Crystal record: WAlB3 (Cm)

WAlB3 was modelled from CrAlB3 (Cm; itself made from CrB4 by substitution) by replacing Cr by W.

We optimised the atoms and lattice with plane-wave PBEsol in VASP, keeping the symmetry. For comparison we relaxed it with the machine-learned potential SevenNet-0.

Computing times, on virtual CPUs of a shared server
Method | k-points | One run
PBEsol (VASP) | 13×13×9 | not given
r2SCAN (GPAW) | 13×13×9 | 9.6 min on 4 CPUs
SevenNet-0 | n/a | under 1 s on 1 CPU
One run is the wall time to compute the 5-atom cell from scratch, at fixed geometry with those k-points, plus any analysis of its bands, orbitals and charges, which differs between methods.

A machine-learned potential finds that this structure, once disturbed, distorts and gains at least 87 meV per atom. The density of states is a broadened average over interpolated bands, and can be 20% or more from the value at the Fermi level itself.

The crystal is monoclinic (Cm). Its primitive cell in extended XYZ format, in Å:
5
Lattice="-1.5353 -3.8715 -0.0415 1.5353 -3.8715 -0.0415 0 2.4636 4.3073" pbc="T T T"
B 0 -2.303 0.297
B 0 -3.199 3.639
B 0 -3.591 1.842
Al 0 -1.396 2.395
W 0 -0.07 0.277

Method | Formation energy (eV/atom) | Volume per atom (Å³) | Bulk modulus (GPa) | Density of states at E_F (states/eV per atom)
PBEsol | −0.014 | 10.18 | n/a | 0.10
SevenNet-0 | −0.229 | 10.29 | 221 | n/a

It has no band gap in PBEsol.

At 0 K, SevenNet-0 finds no imaginary vibration in a supercell of 40 atoms.